Relaxed structures: HgZn3S4

The amount of Br in strained HgZn3S4 was varied, by putting it in place of one S atom (site 4 of 4) in cells of 32 and 8 atoms. In each cell the atoms and the lattice normal to the strained plane relaxed.

HgZn3S4 (P3m1), under +0.75% of biaxial strain in the (0001) plane (on the ordered crystal's own axes), relaxed in PBE (VASP):
{"group": "P3m1", "cell": {"a": 3.958, "c": 12.954}, "sites": [["Hg", "1a", 0, 0, 0.006], ["S", "1a", 0, 0, 0.203], ["S", "1a", 0, 0, 0.6813], ["S", "1b", "1/3", "2/3", 0.4424], ["S", "1c", "2/3", "1/3", 0.9195], ["Zn", "1a", 0, 0, 0.4996], ["Zn", "1b", "1/3", "2/3", 0.26], ["Zn", "1c", "2/3", "1/3", 0.7382]]}

Br substituting for S (site 4 of 4) in HgZn3S4 (P3m1), under +0.75% of biaxial strain in the (0001) plane (on the ordered crystal's own axes), 6.25% Br, relaxed in PBE (VASP):
{"group": "P3m1", "cell": {"a": 7.916, "c": 13.293}, "sites": [["Br", "1a", 0, 0, 0.201], ["Hg", "1a", 0, 0, 0.9403], ["Hg", "3d", 0.0123, 0.5061, 0.0111], ["S", "1a", 0, 0, 0.6813], ["S", "1b", "1/3", "2/3", 0.9143], ["S", "1c", "2/3", "1/3", 0.4456], ["S", "3d", 0.0009, 0.5004, 0.6796], ["S", "3d", 0.1668, 0.3337, 0.446], ["S", "3d", 0.355, 0.1775, 0.9151], ["S", "3d", 0.501, 0.002, 0.2067], ["Zn", "1a", 0, 0, 0.5033], ["Zn", "1b", "1/3", "2/3", 0.7369], ["Zn", "1c", "2/3", "1/3", 0.2681], ["Zn", "3d", 0.1813, 0.3626, 0.271], ["Zn", "3d", 0.3387, 0.1693, 0.7371], ["Zn", "3d", 0.5007, 0.0013, 0.5033]]}

Br substituting for S (site 4 of 4) in HgZn3S4 (P3m1), under +0.75% of biaxial strain in the (0001) plane (on the ordered crystal's own axes), 25% Br, relaxed in PBE (VASP):
8
Lattice="-1.979 3.4278 0 -1.979 -3.4278 0 0 0 14.5269" pbc="T T T"
Br 0 0 3.152
Zn -1.979 -1.143 4.365
S -1.979 -1.143 6.651
Zn 0 0 7.482
S 0 0 9.774
Zn -1.979 1.143 10.59
S -1.979 1.143 12.894
Hg 0 0 14.095
